Computed properties of SrCuFe2F8 (Cmmm)

SrCuFe2F8 was derived from SrCuCo2F8 (Cmmm) by replacing Co by Fe.

How was it computed?
Structure relaxed by PBEsol in the program Quantum ESPRESSO. Also run on that structure: r2SCAN (VASP) and TM (VASP). Relaxed separately: the machine-learned potential PET-OMat-S.

Computing times, on virtual CPUs of a shared Intel Xeon server
Method | k-points | One run
PBEsol (Quantum ESPRESSO) | 7×7×5 | 5.2 min on 16 CPUs
r2SCAN (VASP) | 7×7×5 | not given
TM (VASP) | 7×7×5 | not given
PET-OMat-S | n/a | under 1 s on 1 CPU
One run is the wall time to compute the 12-atom cell from scratch, at fixed geometry with those k-points, plus any analysis of its bands, orbitals and charges, which differs between methods.

TM is Tao and Mo's meta-GGA, which comes from an expansion of the density matrix. TM typically makes a semiconductor's gap 1.0 eV too narrow. The spins were started parallel, and another order may lie lower.

Where are the atoms?
The crystal is orthorhombic, Cmmm (No. 65), with a = 7.074 Å, b = 7.258 Å, c = 6.288 Å. Its sites are F 4i (0, 0.329, 0), 4j (0, 0.298, 1/2), 8o (0.227, 0, 0.275); Fe 4l (0, 1/2, 0.273); Cu 2d (0, 0, 1/2); Sr 2a (0, 0, 0). Sr has 6 F at 2.36 to 2.39 Å; Fe has 6 F at 1.93 to 2.12 Å; Cu has 6 F at 2.14 to 2.17 Å.

What does the calculation predict?
Property | Method and value
Band gap (eV) | PBEsol gives 0.09, r2SCAN gives 0.00, TM gives 0.00
Formation energy (eV/atom) | PBEsol gives −2.313
Spin moment per atom (μB) | PBEsol gives 0.75, r2SCAN gives 0.75, TM gives 0.75
Volume per atom (Å³) | PBEsol gives 13.45, PET-OMat-S gives 14.27

The PBEsol gap is so narrow that the bands may be crossed or inverted. The hybrid HSE06 in the program VASP has no result, as it failed a test of convergence. PBEsol+DMFT in the program w2dynamics has no result, as its self-consistent loop didn't settle.

What is known of its stability?
At 0 K, PET-OMat-S finds it unstable, with imaginary vibration at the zone centre (down to 27i cm⁻¹).